Relaxed structures from a DFT study of interstitial C in CdS (P63mc)

They can include metastable forms and reference structures, such as a clean host or a free molecule. Learned potentials proposed many of the starting structures, and made any amorphous part.

A periodic cell (CCd24S24, charge +2), relaxed in r2SCAN+rVV10:
49
Lattice="8.2872 0 -6.7361 -4.1436 7.1769 -6.7361 4.1436 7.1769 6.7361" pbc="T T T"
Cd 4.234 4.832 -10.06
Cd 2.192 8.445 -10.097
S 2.072 8.435 -7.573
S 4.187 4.912 -7.537
S 6.234 8.403 -7.533
Cd -1.986 6.024 -6.662
Cd 6.298 6.029 -6.677
Cd 2.104 6.098 -6.671
Cd 4.135 9.539 -6.698
Cd 0.028 9.598 -6.657
Cd 3.715 2.77 -6.459
Cd 6.322 12.559 -6.472
S 8.391 2.43 -4.18
S 6.28 6.008 -4.156
S 4.202 9.626 -4.163
S 8.332 9.639 -4.221
S 4.211 2.442 -4.088
S -2.01 6.023 -4.15
S 2.15 6.042 -4.142
S 0.088 9.595 -4.131
S 6.28 13.197 -4.111
Cd 8.332 4.802 -3.366
Cd 6.266 8.404 -3.425
Cd 2.159 1.189 -3.275
Cd 0.066 4.863 -3.348
Cd 4.205 4.859 -3.287
Cd -1.978 8.405 -3.326
Cd 2.162 8.417 -3.288
Cd 4.194 11.998 -3.3
S 9.494 7.868 -1.465
S 6.317 8.367 -0.866
S 2.097 1.227 -0.764
S 0.011 4.769 -0.818
S 4.228 4.8 -0.77
S 8.32 4.791 -0.818
S 0.131 11.973 -0.846
S 4.216 12.026 -0.788
S 2.16 8.349 -0.708
C 10.633 8.556 -0.708
Cd 0.036 9.574 -0.074
Cd 4.264 9.634 -0.081
Cd 0.045 2.403 0.046
Cd 2.107 5.877 -0.013
Cd 6.272 5.997 0.082
Cd 2.234 8.473 2.416
S 4.359 9.674 2.481
S 2.129 5.996 2.556
S 6.294 6.021 2.586
Cd 4.222 4.82 3.348

A periodic cell (CCd24S24), relaxed in r2SCAN+rVV10:
49
Lattice="8.2872 0 -6.7361 -4.1436 7.1769 -6.7361 4.1436 7.1769 6.7361" pbc="T T T"
S 1.576 6.309 -9.876
S 4.294 4.751 -7.709
S 6.259 8.394 -7.58
S 2.133 8.552 -7.5
Cd 2.16 5.973 -7.146
Cd 6.298 5.979 -6.812
Cd -2.1 6.003 -6.726
Cd 4.256 9.684 -6.746
Cd 6.293 13.17 -6.485
S 2.127 6.031 -4.497
C 6.714 12.936 -4.355
S 8.365 2.439 -4.267
S 4.112 2.511 -4.302
S 6.286 6.008 -4.266
S 8.422 9.489 -4.27
S -1.894 6.034 -4.221
S 0.035 9.607 -4.22
S 4.221 9.577 -4.22
Cd 0.173 4.796 -3.493
Cd 4.133 4.922 -3.502
Cd 2.111 8.333 -3.508
Cd 8.48 11.915 -3.549
Cd 2.154 1.197 -3.387
Cd 8.356 4.833 -3.391
Cd -2.019 8.394 -3.367
Cd 6.327 8.395 -3.405
Cd 6.211 1.775 -3.231
Cd 3.679 11.774 -3.212
S 4.18 4.815 -0.959
S 2.113 8.342 -0.961
S 2.121 1.204 -0.862
S 0.076 4.79 -0.942
S 8.403 4.871 -0.858
S 6.264 8.379 -0.875
S 0.017 11.962 -0.855
S 10.419 8.313 -0.826
S 4.071 11.881 -0.752
Cd 0.025 2.418 -0.095
Cd 2.123 5.981 -0.076
Cd 6.263 5.965 -0.114
Cd 0.085 9.561 -0.068
Cd 8.357 9.576 -0.109
Cd 4.131 2.469 -0.004
Cd 4.156 9.471 -0.001
S 2.105 5.993 2.447
S 6.125 6.016 2.433
S 4.212 9.548 2.523
Cd 4.1 4.803 3.376
Cd 2.169 8.333 3.388

A periodic cell (CCd24S24, atomic moments summing to 1.1 μB), relaxed in r2SCAN+rVV10:
49
Lattice="8.2872 0 -6.7361 -4.1436 7.1769 -6.7361 4.1436 7.1769 6.7361" pbc="T T T"
S 4.201 4.782 -7.73
S 6.243 8.396 -7.564
S 2.133 8.51 -7.473
Cd 2.134 6.012 -6.953
Cd 4.203 2.425 -6.808
Cd 6.23 5.974 -6.813
Cd 6.42 13.073 -6.759
Cd -2.057 6.024 -6.71
Cd 4.238 9.677 -6.713
C 6.77 12.886 -4.615
S 2.118 6.032 -4.366
S 4.122 2.532 -4.268
S 8.345 2.454 -4.257
S 6.252 6.02 -4.264
S 8.395 9.48 -4.267
S -1.935 6.044 -4.201
S 0.012 9.576 -4.221
S 4.201 9.594 -4.189
Cd 8.455 11.894 -3.568
Cd 2.101 8.372 -3.459
S 5.728 13.507 -3.48
Cd 2.148 1.217 -3.394
Cd 0.12 4.805 -3.438
Cd 8.321 4.844 -3.41
Cd 4.147 4.911 -3.418
Cd 6.294 8.4 -3.389
Cd -2.059 8.412 -3.349
Cd 6.226 1.663 -3.232
Cd 3.799 11.827 -3.185
S 0.163 11.902 -0.962
S 2.11 1.213 -0.864
S 0.034 4.789 -0.895
S 4.192 4.817 -0.887
S 8.394 4.848 -0.879
S 2.132 8.346 -0.919
S 6.269 8.389 -0.86
S 10.396 8.32 -0.828
S 4.134 11.916 -0.707
Cd 0.011 2.396 -0.074
Cd 2.099 5.977 -0.062
Cd 6.294 5.986 -0.078
Cd 0.079 9.543 -0.062
Cd 4.135 2.447 -0.003
Cd 4.173 9.497 0.02
S 2.094 6.002 2.466
S 6.172 6.027 2.454
S 4.2 9.569 2.544
Cd 4.133 4.795 3.268
Cd 2.162 8.35 3.388

A periodic cell (CCd24S24, charge -2), relaxed in r2SCAN+rVV10:
49
Lattice="8.2872 0 -6.7361 -4.1436 7.1769 -6.7361 4.1436 7.1769 6.7361" pbc="T T T"
Cd 6.102 8.393 -10.167
Cd 4.023 4.873 -9.996
S -0.485 8.042 -7.703
S 6.358 8.271 -7.611
S 3.822 4.908 -7.477
S 2.573 8.541 -7.529
Cd 6.05 5.884 -6.783
Cd 1.536 6.299 -6.785
Cd 4.155 2.52 -6.695
Cd 4.556 9.739 -6.654
Cd 0.55 9.934 -6.596
S 3.885 2.369 -4.195
S 8.161 2.393 -4.239
S -2.201 5.981 -4.219
S 1.935 6.042 -4.243
S 6.122 5.97 -4.216
S 8.208 9.636 -4.144
S -0.052 9.653 -4.143
S 4.141 9.664 -4.148
S 6.096 13.268 -4.125
Cd 3.998 4.761 -3.46
Cd 8.221 4.752 -3.399
Cd 2.038 8.423 -3.406
Cd 6.16 8.357 -3.366
Cd -0.116 4.838 -3.334
Cd 10.276 8.436 -3.268
Cd 4.026 12.083 -3.253
Cd 5.975 1.326 -3.217
C 1.863 0.794 -1.005
S 4.057 4.949 -0.9
S 2.069 8.303 -0.863
S -0.13 4.659 -0.796
S 8.252 4.879 -0.848
S 6.267 8.405 -0.846
S 10.415 8.537 -0.756
S -0.364 11.813 -0.787
S 3.855 11.834 -0.768
Cd 1.648 13.188 -0.089
Cd 0.491 2.17 -0.04
Cd 1.887 5.929 0.001
Cd 6.165 6.036 -0.015
Cd 4.149 9.489 -0.038
Cd 10.229 6.179 0.071
Cd 0.069 9.494 0.066
S 6.099 5.971 2.484
S 1.976 6.053 2.547
S 3.972 9.649 2.466
Cd 4.047 4.857 3.447
Cd 5.795 8.317 3.596

A periodic cell (CCd24S24, charge -1, atomic moments summing to 0.5 μB), relaxed in r2SCAN+rVV10:
49
Lattice="8.2872 0 -6.7361 -4.1436 7.1769 -6.7361 4.1436 7.1769 6.7361" pbc="T T T"
Cd 6.211 8.389 -10.093
S 1.578 6.328 -9.948
S 4.278 4.75 -7.7
S 6.249 8.411 -7.564
S 2.158 8.62 -7.41
Cd 2.115 6.02 -7.272
Cd 6.282 5.982 -6.827
Cd -2.119 6.002 -6.661
Cd 4.281 9.745 -6.689
Cd 6.306 13.147 -6.494
S 2.143 6.051 -4.548
C 6.772 12.88 -4.428
S 8.316 2.422 -4.263
S 4.111 2.542 -4.29
S 6.276 6.037 -4.276
S 8.459 9.44 -4.288
S -1.872 6.026 -4.163
S 0.001 9.584 -4.201
S 4.225 9.639 -4.164
Cd 8.463 11.885 -3.554
Cd 0.22 4.805 -3.507
Cd 4.125 4.946 -3.51
Cd 2.121 8.345 -3.541
Cd 2.186 1.17 -3.401
Cd 8.322 4.818 -3.418
Cd 6.329 8.436 -3.415
Cd 6.181 1.633 -3.206
Cd 3.784 11.887 -3.16
S 4.167 4.819 -0.963
S 2.111 8.333 -0.981
S 2.123 1.189 -0.864
S 0.066 4.773 -0.943
S 8.398 4.893 -0.901
S 6.264 8.38 -0.878
S 0.042 11.961 -0.892
S 10.407 8.312 -0.834
S 4.042 11.859 -0.646
Cd 0.018 2.389 -0.085
Cd 2.102 5.981 -0.081
Cd 6.264 5.961 -0.121
Cd 0.092 9.576 -0.078
Cd 8.357 9.58 -0.09
Cd 4.121 2.473 0.011
Cd 4.151 9.448 0.022
S 2.094 5.971 2.438
S 6.117 5.999 2.417
S 4.23 9.538 2.55
Cd 4.107 4.788 3.35
Cd 2.196 8.308 3.395

A periodic cell (CCd24S24, charge +1, atomic moments summing to 0.6 μB), relaxed in r2SCAN+rVV10:
49
Lattice="8.2872 0 -6.7361 -4.1436 7.1769 -6.7361 4.1436 7.1769 6.7361" pbc="T T T"
Cd 4.244 4.823 -10.068
Cd 2.182 8.409 -10.047
S 4.172 4.913 -7.535
S 6.209 8.347 -7.55
S 2.11 8.456 -7.526
Cd -1.986 5.994 -6.715
Cd 6.312 5.978 -6.671
Cd 2.094 6.097 -6.678
Cd 0.03 9.598 -6.679
Cd 4.192 9.62 -6.692
Cd 8.278 2.284 -6.632
Cd 6.444 13.096 -6.619
Cd 3.719 2.731 -6.493
S 8.307 9.651 -4.286
S -2 6.013 -4.183
S 4.201 9.605 -4.153
S 4.21 2.431 -4.102
S 8.364 2.457 -4.121
S 2.143 6.002 -4.145
S 6.306 6.01 -4.147
S 0.073 9.583 -4.149
S 6.304 13.196 -4.117
Cd 6.287 8.411 -3.391
Cd 0.114 11.991 -3.4
Cd 2.138 1.206 -3.285
Cd 0.052 4.828 -3.336
Cd 4.229 4.844 -3.304
Cd 8.362 4.842 -3.264
Cd -2.006 8.398 -3.345
Cd 2.145 8.392 -3.319
Cd 4.219 11.998 -3.35
S 9.478 8.421 -1.445
S 0.138 11.945 -0.869
S 2.113 1.217 -0.771
S -0.005 4.668 -0.811
S 4.242 4.803 -0.786
S 2.091 8.316 -0.757
S 6.218 8.381 -0.842
S 4.228 12.008 -0.818
S 8.434 4.845 -0.744
C 10.742 8.115 -0.514
Cd 2.081 5.851 -0.053
Cd -0.021 9.566 -0.105
Cd 4.151 9.614 -0.078
Cd 6.322 5.992 0.035
S 2.144 5.937 2.497
S 4.294 9.638 2.482
S 6.311 6.033 2.557
Cd 2.173 8.402 2.593

A periodic cell (CCd24S24, charge +3, atomic moments summing to 0.5 μB), relaxed in r2SCAN+rVV10:
49
Lattice="8.2872 0 -6.7361 -4.1436 7.1769 -6.7361 4.1436 7.1769 6.7361" pbc="T T T"
C 4.158 7.183 -11.11
S 4.135 4.756 -7.535
S 2.046 8.379 -7.542
S 6.229 8.382 -7.547
Cd 2.071 5.978 -6.828
Cd 6.197 5.986 -6.825
Cd 4.135 9.554 -6.831
S 8.299 1.758 -4.312
S 4.005 2.491 -4.28
S 6.196 5.94 -4.293
S 2.04 6.037 -4.296
S -2.611 6.311 -4.299
S 8.291 9.398 -4.276
S 4.213 9.578 -4.299
S 0.177 9.668 -4.279
S 6.788 13.483 -4.305
Cd 4.113 4.862 -3.405
Cd 6.182 8.316 -3.394
Cd 2.166 8.375 -3.396
Cd 5.892 1.387 -3.228
Cd 0.41 4.569 -3.212
Cd 8.28 5.245 -3.211
Cd -1.723 8.58 -3.229
Cd 8.304 11.584 -3.222
Cd 3.745 11.723 -3.216
S 2.08 1.216 -0.878
S 4.122 4.792 -0.897
S 6.199 8.346 -0.887
S 2.083 8.369 -0.889
S 10.323 8.361 -0.881
S 0.014 11.936 -0.871
S -0.005 4.774 -0.793
S 8.285 4.791 -0.79
S 4.129 11.947 -0.794
Cd -0.028 2.353 -0.128
Cd 6.163 5.973 -0.051
Cd 10.393 5.974 -0.113
Cd 8.253 9.513 -0.052
Cd 2.054 13.185 -0.114
Cd 4.112 2.432 -0.05
Cd 2.087 6.004 -0.049
Cd 4.151 9.521 -0.041
Cd 0.045 9.563 -0.049
S 2.104 5.926 2.476
S 6.249 6.038 2.474
S 4.096 9.571 2.484
Cd 2.104 8.313 3.341
Cd 6.17 8.387 3.345
Cd 4.189 4.845 3.354

A periodic cell (CCd24S24, charge +2), relaxed in r2SCAN+rVV10:
49
Lattice="8.2872 0 -6.7361 -4.1436 7.1769 -6.7361 4.1436 7.1769 6.7361" pbc="T T T"
Cd 4.211 4.765 -10.081
Cd 2.07 8.36 -10.028
Cd 6.205 8.36 -10.03
S 4.189 4.725 -7.55
S 1.915 8.356 -7.513
S 6.101 8.487 -7.515
Cd 3.98 9.634 -6.754
Cd 4.288 2.354 -6.749
Cd 2.122 5.963 -6.708
Cd 6.061 6.152 -6.658
Cd 8.284 9.393 -6.655
Cd 6.34 12.891 -6.621
Cd 8.282 3.355 -6.072
S 4.178 2.341 -4.223
S -2.081 6.021 -4.24
S 2.093 5.987 -4.192
S -0.054 9.494 -4.239
S 4.143 9.592 -4.216
S 6.295 13.179 -4.156
S 6.193 5.995 -4.148
S 8.34 9.527 -4.113
S 8.27 2.562 -3.77
Cd 4.132 4.751 -3.403
Cd -0.001 4.854 -3.375
Cd 2.081 8.386 -3.401
Cd 6.188 8.4 -3.368
Cd -0.028 11.875 -3.396
Cd 4.18 11.985 -3.445
Cd 8.285 5.036 -3.14
S 1.552 0.963 -1
S 10.911 8.146 -1.001
S 4.077 4.685 -0.87
S -0.054 5.241 -0.874
S 2.163 8.487 -0.858
S 0 11.745 -0.875
S 4.187 12.06 -0.909
S 6.342 8.363 -0.823
S 8.265 4.912 -0.661
C 0.017 1.57 -0.568
Cd 2.178 6.12 -0.075
Cd 4.275 9.668 -0.137
Cd 3.959 2.334 0.004
Cd 6.079 5.973 -0.004
Cd 2.026 12.851 0.02
S 4.187 9.684 2.425
S 2.083 5.911 2.467
S 6.173 5.899 2.52
Cd 2.206 8.324 3.043
Cd 6.177 8.319 3.021

A periodic cell (CCd24S24, atomic moments summing to 1.1 μB), relaxed in r2SCAN+rVV10:
49
Lattice="8.2872 0 -6.7361 -4.1436 7.1769 -6.7361 4.1436 7.1769 6.7361" pbc="T T T"
Cd 4.134 4.759 -10.05
Cd 2.102 8.356 -10.038
S 6.235 8.42 -7.61
S 4.153 4.772 -7.519
S 2.156 8.359 -7.523
C -1.612 8.087 -6.994
Cd 2.088 5.971 -6.708
Cd 6.181 6.07 -6.725
Cd 4.201 9.577 -6.705
Cd 6.28 13.151 -6.727
Cd 7.885 2.573 -6.618
Cd 0.06 9.435 -6.599
Cd -1.876 5.931 -6.539
S 4.206 2.405 -4.203
S 8.29 2.409 -4.168
S 2.093 5.976 -4.169
S 6.232 5.975 -4.179
S 4.17 9.57 -4.171
S 8.27 9.57 -4.193
S 6.256 13.173 -4.189
S 0.081 9.639 -4.069
S -2.054 5.942 -4.032
Cd -2.01 8.393 -3.457
Cd 4.191 11.977 -3.383
Cd 0.053 4.777 -3.285
Cd 4.158 4.787 -3.333
Cd 8.328 4.81 -3.349
Cd 2.118 8.358 -3.322
Cd 6.228 8.359 -3.342
Cd 0.078 12.027 -3.241
S 1.302 1.286 -1.312
S 4.216 11.914 -0.857
S 4.13 4.646 -0.805
S 8.34 4.779 -0.819
S -0.019 4.874 -0.762
S 2.034 8.297 -0.798
S 6.147 8.291 -0.806
S 10.192 8.344 -0.848
S 0.124 12.011 -0.72
Cd 4.077 9.539 -0.072
Cd 6.2 5.864 -0.047
Cd 0.002 9.589 -0.003
Cd 8.166 9.557 -0.002
Cd 2.136 5.915 0.077
S 6.26 5.951 2.485
S 4.071 9.638 2.452
S 2.135 5.984 2.602
Cd 6.21 8.403 2.972
Cd 2.067 8.398 3.356

A periodic cell (CCd24S24), relaxed in r2SCAN+rVV10:
49
Lattice="8.2872 0 -6.7361 -4.1436 7.1769 -6.7361 4.1436 7.1769 6.7361" pbc="T T T"
Cd 4.181 4.779 -10.057
Cd 2.122 8.352 -9.997
S 4.17 4.802 -7.521
S 2.034 8.394 -7.484
S 6.202 8.423 -7.52
C -1.787 8.007 -7.23
Cd 2.095 5.988 -6.708
Cd 6.197 6.058 -6.684
Cd -0.217 9.422 -6.692
Cd 4.112 9.567 -6.676
Cd 8.29 9.571 -6.668
Cd 6.31 13.145 -6.712
Cd 7.966 2.641 -6.572
Cd -1.864 5.927 -6.589
S 4.251 2.439 -4.198
S 2.103 5.982 -4.171
S 6.281 13.177 -4.175
S 8.33 2.389 -4.129
S -2.015 5.96 -4.056
S 6.264 5.977 -4.146
S 0.037 9.641 -4.142
S 4.174 9.564 -4.143
S 8.321 9.563 -4.132
Cd 2.067 8.383 -3.37
Cd 4.211 11.982 -3.374
Cd 0.07 4.758 -3.3
Cd 4.171 4.824 -3.312
Cd 8.347 4.793 -3.313
Cd -1.971 8.375 -3.317
Cd 6.252 8.37 -3.323
Cd 0.078 12.015 -3.227
S 1.051 1.158 -1.48
S 4.255 11.885 -0.857
S 4.136 4.671 -0.792
S 8.355 4.772 -0.786
S 0.005 4.906 -0.772
S 2.01 8.309 -0.831
S 6.203 8.289 -0.778
S 10.279 8.367 -0.798
S 0.117 11.959 -0.712
Cd 4.084 9.508 -0.141
Cd 6.214 5.854 -0.02
Cd 8.23 9.589 -0.013
Cd 2.156 5.958 0.079
S 4.086 9.632 2.399
S 6.268 5.965 2.515
S 2.14 5.981 2.607
Cd 6.248 8.445 2.832
Cd 2.135 8.374 3.403

A periodic cell (CCd24S24, charge -1, atomic moments summing to 0.6 μB), relaxed in r2SCAN+rVV10:
49
Lattice="8.2872 0 -6.7361 -4.1436 7.1769 -6.7361 4.1436 7.1769 6.7361" pbc="T T T"
Cd 2.729 8.058 -9.957
S 6.244 8.384 -7.674
S 4.138 4.697 -7.613
S 2.332 8.245 -7.408
Cd 8.205 2.407 -6.802
Cd 6.119 6.013 -6.761
Cd 2.075 5.849 -6.74
Cd 4.271 9.644 -6.694
Cd 4.065 2.413 -6.388
S 0.044 9.69 -4.512
S 8.467 2.476 -4.278
C 3.608 2.634 -4.282
S -2.195 6.056 -4.266
S 8.166 9.496 -4.277
S 6.258 13.055 -4.288
S 6.028 5.961 -4.222
S 1.869 6.091 -4.231
S 4.149 9.713 -4.171
Cd 1.835 1.531 -3.522
Cd -1.878 8.457 -3.485
Cd 2.03 8.507 -3.525
Cd -0.147 4.833 -3.404
Cd 3.853 4.771 -3.442
Cd 8.133 4.818 -3.387
Cd 8.293 11.841 -3.389
Cd 4.057 12.153 -3.405
Cd 6.11 8.344 -3.343
Cd 10.189 8.349 -3.296
S 4.737 2.136 -3.089
S 2.004 8.387 -0.974
S -0.054 11.96 -0.954
S 1.931 1.215 -0.947
S -0.09 4.817 -0.867
S 4.043 4.893 -0.87
S 4.07 12.008 -0.875
S 8.208 4.83 -0.849
S 6.183 8.442 -0.835
S 10.216 8.424 -0.776
Cd 4.192 2.344 -0.436
Cd 10.331 6.004 -0.093
Cd -0.005 9.592 -0.059
Cd 4.055 9.582 -0.111
Cd 1.982 13.212 -0.079
Cd 1.978 6.027 -0.023
Cd 6.116 6.043 -0.022
S 3.791 9.665 2.424
S 1.958 6 2.522
S 6.143 6.189 2.513
Cd 4.118 4.839 3.222

A periodic cell (CCd24S24, charge -1, atomic moments summing to 0.6 μB), relaxed in r2SCAN+rVV10:
49
Lattice="8.2872 0 -6.7361 -4.1436 7.1769 -6.7361 4.1436 7.1769 6.7361" pbc="T T T"
Cd 6.135 8.381 -10.201
Cd 4.068 4.85 -10.065
S -0.75 8.146 -7.679
S 6.277 8.28 -7.642
S 3.948 4.856 -7.531
S 2.371 8.498 -7.539
Cd 1.819 6.143 -6.78
Cd 4.109 2.487 -6.66
Cd 6.099 5.919 -6.745
Cd 8.276 9.47 -6.681
Cd 4.406 9.655 -6.69
S 8.22 2.428 -4.273
S -2.18 5.989 -4.297
S 1.976 6.031 -4.222
S 6.136 5.985 -4.196
S 4.14 9.639 -4.164
S 8.218 9.612 -4.156
S 3.956 2.365 -4.146
S -0.02 9.63 -4.136
S 6.125 13.247 -4.126
Cd 4.034 4.77 -3.418
Cd 8.227 4.78 -3.378
Cd -0.109 4.86 -3.364
Cd 2.063 8.411 -3.368
Cd 6.124 1.32 -3.317
Cd 6.167 8.369 -3.338
Cd 10.276 8.422 -3.271
Cd 4.084 12.026 -3.255
C 1.675 0.833 -0.942
S 4.085 5.017 -0.877
S -0.1 4.738 -0.825
S 8.21 4.835 -0.833
S 2.062 8.372 -0.828
S 6.2 8.456 -0.813
S 10.319 8.475 -0.753
S -0.36 11.802 -0.803
S 3.952 11.935 -0.745
Cd 1.676 13.112 -0.157
Cd 0.26 2.263 -0.125
Cd 1.916 5.989 0.012
Cd 6.194 6.092 0.014
Cd 4.11 9.574 0.048
Cd 10.208 6.107 0.072
Cd 4.595 2.813 0.151
S 6.134 5.931 2.527
S 1.987 6.048 2.55
S 4.041 9.617 2.576
Cd 4.035 4.838 3.434
Cd 5.956 8.268 3.513

A periodic cell (CCd24S24, charge -2), relaxed in r2SCAN+rVV10:
49
Lattice="8.2872 0 -6.7361 -4.1436 7.1769 -6.7361 4.1436 7.1769 6.7361" pbc="T T T"
Cd 2.074 8.331 -10.019
S 6.253 8.447 -7.898
S 4.175 4.755 -7.45
S 2.241 8.38 -7.518
Cd 6.176 6.221 -6.813
Cd 0.005 9.393 -6.763
Cd 8.208 9.537 -6.811
Cd 4.344 9.56 -6.776
Cd 6.415 13.207 -6.755
Cd 7.793 2.657 -6.7
Cd 2.099 6.005 -6.706
C -1.693 8.085 -6.657
Cd -1.68 5.912 -6.549
Cd -2.091 8.397 -4.457
S 8.12 2.504 -4.206
S 2.092 5.97 -4.159
S 6.231 6.005 -4.236
S 4.17 9.544 -4.225
S 8.225 9.525 -4.232
S 6.276 13.156 -4.202
S 4.118 2.38 -4.084
S 0.151 9.703 -4.102
S -2.074 5.828 -3.944
Cd 1.982 1.267 -3.384
Cd 4.196 11.944 -3.426
Cd 4.189 4.81 -3.34
Cd 8.322 4.846 -3.332
Cd 2.079 8.377 -3.321
Cd 6.198 8.357 -3.315
Cd 10.318 8.404 -3.349
Cd 8.269 11.874 -3.265
Cd 0.051 4.77 -3.229
Cd 0.145 12.01 -3.17
S 1.133 1.173 -1.088
S 4.354 11.791 -0.911
S 4.205 4.686 -0.814
S 8.414 4.813 -0.794
S 6.131 8.245 -0.792
S 2.033 8.272 -0.782
S 10.038 8.368 -0.83
S 0.009 4.983 -0.713
S 0.216 11.972 -0.657
Cd 6.271 5.846 0.038
Cd 4.073 9.48 -0.016
Cd 2.208 5.902 0.119
Cd 8.062 9.566 0.13
S 4.042 9.628 2.482
S 6.297 6.026 2.55
S 2.178 5.978 2.651

A periodic cell (CCd24S24, charge -1, atomic moments summing to 0.5 μB), relaxed in r2SCAN+rVV10:
49
Lattice="8.2872 0 -6.7361 -4.1436 7.1769 -6.7361 4.1436 7.1769 6.7361" pbc="T T T"
Cd 4.128 4.741 -10.027
Cd 2.124 8.359 -10.012
S 6.229 8.423 -7.629
S 4.128 4.797 -7.49
S 2.115 8.412 -7.5
C -1.679 7.994 -7.056
Cd 7.985 2.543 -6.667
Cd 2.041 6.016 -6.726
Cd 6.181 6.076 -6.743
Cd -0.147 9.443 -6.706
Cd 4.192 9.574 -6.713
Cd 8.281 9.564 -6.71
Cd 6.322 13.181 -6.737
Cd -1.857 5.93 -6.492
S 4.228 2.424 -4.177
S 8.315 2.39 -4.185
S 2.087 5.978 -4.178
S 6.258 5.976 -4.189
S 8.297 9.544 -4.165
S 4.178 9.565 -4.173
S 6.266 13.176 -4.189
S 0.089 9.697 -4.117
S -2.037 5.899 -3.94
Cd -1.963 8.379 -3.494
Cd 8.349 4.787 -3.359
Cd 2.079 8.379 -3.367
Cd 4.186 11.985 -3.385
Cd 4.171 4.818 -3.339
Cd 6.239 8.359 -3.336
Cd 0.085 4.732 -3.244
Cd 0.131 12.062 -3.19
S 1.145 1.157 -1.404
S 4.238 11.87 -0.875
S 4.158 4.692 -0.819
S 8.377 4.781 -0.823
S 2.007 8.279 -0.834
S 6.152 8.266 -0.808
S 10.139 8.379 -0.799
S 0.006 4.9 -0.723
S 0.131 11.966 -0.676
Cd 4.064 9.506 -0.134
Cd 6.238 5.848 -0.024
Cd 8.125 9.587 0.032
Cd 2.171 5.932 0.094
S 4.033 9.656 2.374
S 6.286 6.005 2.49
S 2.162 5.984 2.624
Cd 6.199 8.488 3.036
Cd 2.123 8.388 3.422

A periodic cell (CCd48S48, charge +2), relaxed in r2SCAN+rVV10:
97
Lattice="0 0 13.4722 12.4308 7.1769 0 0 14.3539 0" pbc="T T T"
Cd 0.029 2.415 0.037
Cd 6.175 5.96 0.026
Cd 7.744 9.933 0.268
Cd 10.399 19.677 0.264
S 0.019 2.394 2.544
S 2.089 5.996 2.483
S 6.216 5.974 2.532
S 0.002 9.587 2.473
S 4.162 9.576 2.477
S 2.081 13.151 2.5
S 6.231 13.158 2.47
S 10.358 13.162 2.496
S 8.296 16.749 2.477
S 4.169 16.752 2.479
S 10.353 5.981 2.626
S 8.293 9.566 2.628
Cd 0.017 4.821 3.308
Cd 4.13 4.775 3.339
Cd 2.078 8.393 3.315
Cd 4.167 11.97 3.318
Cd 2.126 15.54 3.3
Cd 6.228 15.548 3.32
Cd 10.368 15.557 3.32
Cd 6.171 8.346 3.387
Cd 10.413 8.397 3.439
Cd 0.049 11.944 3.385
Cd 8.29 12.02 3.379
Cd 8.242 19.097 3.389
S 2.071 8.366 5.848
S 4.154 11.945 5.848
S 12.427 12.002 5.837
S 2.118 15.513 5.831
S 6.21 15.542 5.846
S 10.355 15.553 5.85
S 4.131 4.766 5.867
S 6.173 8.332 5.906
S 0.034 11.935 5.902
S 8.28 11.999 5.899
S 8.237 19.102 5.906
S 10.371 8.373 6.005
Cd 0.132 2.453 6.61
Cd 8.193 9.609 6.64
Cd 10.348 20.226 6.635
Cd 6.176 5.944 6.744
Cd 2.079 5.984 6.685
Cd 0.003 9.527 6.701
Cd 4.114 9.57 6.702
Cd 2.107 13.145 6.705
Cd 6.183 13.17 6.703
Cd 10.367 13.179 6.708
Cd 4.155 16.738 6.693
Cd 8.278 16.699 6.701
Cd 10.433 8.405 9.063
S 4.144 2.392 9.224
S 0.116 2.452 9.186
S 2.073 5.982 9.219
S 4.129 9.589 9.236
S 8.245 9.576 9.23
S 2.081 13.157 9.241
S 6.204 13.154 9.237
S 10.357 13.162 9.244
S 8.29 16.714 9.237
S 12.42 16.738 9.234
S 10.344 20.285 9.226
S 6.208 5.971 9.277
Cd 2.066 8.371 10.028
Cd 6.158 8.365 10.043
Cd 0.023 11.948 10.027
Cd 8.283 11.982 10.036
Cd 6.202 15.545 10.041
Cd 8.253 19.081 10.041
Cd 0 4.829 10.074
Cd 4.118 4.771 10.056
Cd 4.147 11.97 10.084
Cd 2.115 15.524 10.086
Cd 10.364 15.546 10.086
S 9.464 7.849 11.968
S 2.034 1.189 12.617
S 4.145 4.782 12.59
S 8.259 4.778 12.606
S 2.06 8.317 12.567
S 6.202 8.353 12.608
S 4.16 11.941 12.611
S 12.401 11.935 12.608
S 0.057 11.955 12.579
S 8.298 12.021 12.584
S 6.153 15.566 12.569
S 10.341 15.586 12.613
C 10.597 8.528 12.722
Cd 4.097 2.407 13.432
Cd 2.065 5.932 13.43
Cd 0.036 9.535 13.412
Cd 4.069 9.544 13.42
Cd 6.193 13.215 13.415
Cd 8.216 16.693 13.422
Cd 2.121 13.159 13.459
Cd 10.379 13.206 13.45
